Relaxed structures: TaMo2Se4Te2

In TaMo2Se4Te2, every Mo atom was replaced by Ti, Zr, Sn or Re. Each began in the structure of TaMo2Se4Te2, and the atoms and the lattice relaxed within its symmetry.

TaMo2Se4Te2 (P3m1), unstable to distortion according to a learned potential, relaxed in rev-vdW-DF2 (VASP):
{"group": "P3m1", "cell": {"a": 3.374, "c": 20.978}, "sites": [["Mo", "1a", 0, 0, 0.3605], ["Mo", "1b", "1/3", "2/3", 0.6678], ["Se", "1a", 0, 0, 0.589], ["Se", "1a", 0, 0, 0.7467], ["Se", "1b", "1/3", "2/3", 0.2818], ["Se", "1b", "1/3", "2/3", 0.4393], ["Ta", "1a", 0, 0, 0.9994], ["Te", "1b", "1/3", "2/3", 0.0953], ["Te", "1b", "1/3", "2/3", 0.9036]]}

TaMo2Se4Te2 (P3m1), unstable to distortion according to a learned potential, relaxed in SCAN+rVV10 (VASP):
{"group": "P3m1", "cell": {"a": 3.355, "c": 21.183}, "sites": [["Mo", "1a", 0, 0, 0.3608], ["Mo", "1b", "1/3", "2/3", 0.6687], ["Se", "1a", 0, 0, 0.5913], ["Se", "1a", 0, 0, 0.746], ["Se", "1b", "1/3", "2/3", 0.2833], ["Se", "1b", "1/3", "2/3", 0.4381], ["Ta", "1a", 0, 0, 0.9984], ["Te", "1b", "1/3", "2/3", 0.092], ["Te", "1b", "1/3", "2/3", 0.9049]]}

TaTi2Se4Te2 (P3m1), unstable to distortion according to a learned potential, relaxed in rev-vdW-DF2 (VASP):
{"group": "P3m1", "cell": {"a": 3.548, "c": 19.948}, "sites": [["Se", "1a", 0, 0, 0.5892], ["Se", "1a", 0, 0, 0.7487], ["Se", "1b", "1/3", "2/3", 0.2792], ["Se", "1b", "1/3", "2/3", 0.4389], ["Ta", "1a", 0, 0, 0], ["Te", "1b", "1/3", "2/3", 0.0948], ["Te", "1b", "1/3", "2/3", 0.9053], ["Ti", "1a", 0, 0, 0.3589], ["Ti", "1b", "1/3", "2/3", 0.6684]]}

TaTi2Se4Te2 (P3m1), unstable to distortion according to a learned potential, relaxed in SCAN+rVV10 (VASP):
{"group": "P3m1", "cell": {"a": 3.539, "c": 20.483}, "sites": [["Se", "1a", 0, 0, 0.5922], ["Se", "1a", 0, 0, 0.7467], ["Se", "1b", "1/3", "2/3", 0.2815], ["Se", "1b", "1/3", "2/3", 0.4361], ["Ta", "1a", 0, 0, 0.9996], ["Te", "1b", "1/3", "2/3", 0.0906], ["Te", "1b", "1/3", "2/3", 0.9089], ["Ti", "1a", 0, 0, 0.3588], ["Ti", "1b", "1/3", "2/3", 0.669]]}

TaZr2Se4Te2 (P3m1), unstable to distortion according to a learned potential, relaxed in r2SCAN+D3(BJ) (VASP):
{"group": "P3m1", "cell": {"a": 3.686, "c": 20.559}, "sites": [["Se", "1a", 0, 0, 0.5909], ["Se", "1a", 0, 0, 0.7537], ["Se", "1b", "1/3", "2/3", 0.2745], ["Se", "1b", "1/3", "2/3", 0.4374], ["Ta", "1a", 0, 0, 0.9995], ["Te", "1b", "1/3", "2/3", 0.088], ["Te", "1b", "1/3", "2/3", 0.9113], ["Zr", "1a", 0, 0, 0.356], ["Zr", "1b", "1/3", "2/3", 0.6719]]}

TaZr2Se4Te2 (P3m1), unstable to distortion according to a learned potential, relaxed in rev-vdW-DF2 (VASP):
{"group": "P3m1", "cell": {"a": 3.677, "c": 20.367}, "sites": [["Se", "1a", 0, 0, 0.589], ["Se", "1a", 0, 0, 0.755], ["Se", "1b", "1/3", "2/3", 0.273], ["Se", "1b", "1/3", "2/3", 0.4391], ["Ta", "1a", 0, 0, 0.9999], ["Te", "1b", "1/3", "2/3", 0.0902], ["Te", "1b", "1/3", "2/3", 0.9097], ["Zr", "1a", 0, 0, 0.356], ["Zr", "1b", "1/3", "2/3", 0.6715]]}

TaZr2Se4Te2 (P3m1), unstable to distortion according to a learned potential, relaxed in SCAN+rVV10 (VASP):
{"group": "P3m1", "cell": {"a": 3.681, "c": 20.69}, "sites": [["Se", "1a", 0, 0, 0.591], ["Se", "1a", 0, 0, 0.753], ["Se", "1b", "1/3", "2/3", 0.275], ["Se", "1b", "1/3", "2/3", 0.4371], ["Ta", "1a", 0, 0, 0.9997], ["Te", "1b", "1/3", "2/3", 0.0872], ["Te", "1b", "1/3", "2/3", 0.9125], ["Zr", "1a", 0, 0, 0.3562], ["Zr", "1b", "1/3", "2/3", 0.6716]]}

TaSn2Se4Te2 (P3m1), unstable to distortion according to a learned potential, relaxed in r2SCAN+D3(BJ) (VASP):
{"group": "P3m1", "cell": {"a": 3.737, "c": 20.015}, "sites": [["Se", "1a", 0, 0, 0.5812], ["Se", "1a", 0, 0, 0.7524], ["Se", "1b", "1/3", "2/3", 0.2778], ["Se", "1b", "1/3", "2/3", 0.4489], ["Sn", "1a", 0, 0, 0.3633], ["Sn", "1b", "1/3", "2/3", 0.6667], ["Ta", "1a", 0, 0, 0.9974], ["Te", "1b", "1/3", "2/3", 0.0877], ["Te", "1b", "1/3", "2/3", 0.908]]}

TaSn2Se4Te2 (P3m1), unstable to distortion according to a learned potential, relaxed in rev-vdW-DF2 (VASP):
{"group": "P3m1", "cell": {"a": 3.797, "c": 18.954}, "sites": [["Se", "1a", 0, 0, 0.5707], ["Se", "1a", 0, 0, 0.7563], ["Se", "1b", "1/3", "2/3", 0.2686], ["Se", "1b", "1/3", "2/3", 0.4545], ["Sn", "1a", 0, 0, 0.3599], ["Sn", "1b", "1/3", "2/3", 0.6658], ["Ta", "1a", 0, 0, 0.0031], ["Te", "1b", "1/3", "2/3", 0.0959], ["Te", "1b", "1/3", "2/3", 0.9088]]}

TaSn2Se4Te2 (P3m1), unstable to distortion according to a learned potential, relaxed in SCAN+rVV10 (VASP):
{"group": "P3m1", "cell": {"a": 3.74, "c": 19.872}, "sites": [["Se", "1a", 0, 0, 0.5793], ["Se", "1a", 0, 0, 0.7525], ["Se", "1b", "1/3", "2/3", 0.2776], ["Se", "1b", "1/3", "2/3", 0.4508], ["Sn", "1a", 0, 0, 0.3637], ["Sn", "1b", "1/3", "2/3", 0.6662], ["Ta", "1a", 0, 0, 0.9975], ["Te", "1b", "1/3", "2/3", 0.0876], ["Te", "1b", "1/3", "2/3", 0.9081]]}

TaRe2Se4Te2 (P3m1), unstable to distortion according to a learned potential, relaxed in rev-vdW-DF2 (VASP):
{"group": "P3m1", "cell": {"a": 3.49, "c": 20.078}, "sites": [["Re", "1a", 0, 0, 0.3614], ["Re", "1b", "1/3", "2/3", 0.6688], ["Se", "1a", 0, 0, 0.5924], ["Se", "1a", 0, 0, 0.7463], ["Se", "1b", "1/3", "2/3", 0.2845], ["Se", "1b", "1/3", "2/3", 0.438], ["Ta", "1a", 0, 0, 0.9972], ["Te", "1b", "1/3", "2/3", 0.0928], ["Te", "1b", "1/3", "2/3", 0.9019]]}

TaTi2Se4Te2 (P3m1), held on the lattice of TaMo2Se4Te2, relaxed in r2SCAN+D3(BJ) (VASP):
{"group": "P3m1", "cell": {"a": 3.386, "c": 20.893}, "sites": [["Se", "1a", 0, 0, 0.5908], ["Se", "1a", 0, 0, 0.7463], ["Se", "1b", "1/3", "2/3", 0.2807], ["Se", "1b", "1/3", "2/3", 0.4363], ["Ta", "1a", 0, 0, 0.0008], ["Te", "1b", "1/3", "2/3", 0.0954], ["Te", "1b", "1/3", "2/3", 0.9062], ["Ti", "1a", 0, 0, 0.3586], ["Ti", "1b", "1/3", "2/3", 0.6683]]}

TaTi2Se4Te2 (P3m1), held on the lattice of TaMo2Se4Te2, relaxed in rev-vdW-DF2 (VASP):
{"group": "P3m1", "cell": {"a": 3.374, "c": 20.976}, "sites": [["Se", "1a", 0, 0, 0.5904], ["Se", "1a", 0, 0, 0.7473], ["Se", "1b", "1/3", "2/3", 0.2805], ["Se", "1b", "1/3", "2/3", 0.4375], ["Ta", "1a", 0, 0, 0.0001], ["Te", "1b", "1/3", "2/3", 0.0964], ["Te", "1b", "1/3", "2/3", 0.9036], ["Ti", "1a", 0, 0, 0.3592], ["Ti", "1b", "1/3", "2/3", 0.6684]]}
